Relaxed structures: SiO2

The crystal structure of SiO2 was changed from P6422 to P6222, rutile or P3221. The composition was held, and the atoms and the lattice relaxed within each structure's symmetry.

SiO2 (P6222), unstable to distortion according to a learned potential, relaxed in LAK (VASP):
{"group": "P6_222", "cell": {"a": 5.05, "c": 5.539}, "sites": [["O", "6j", 0.2082, 0.4164, 0.5], ["Si", "3c", 0, 0.5, "2/3"]]}
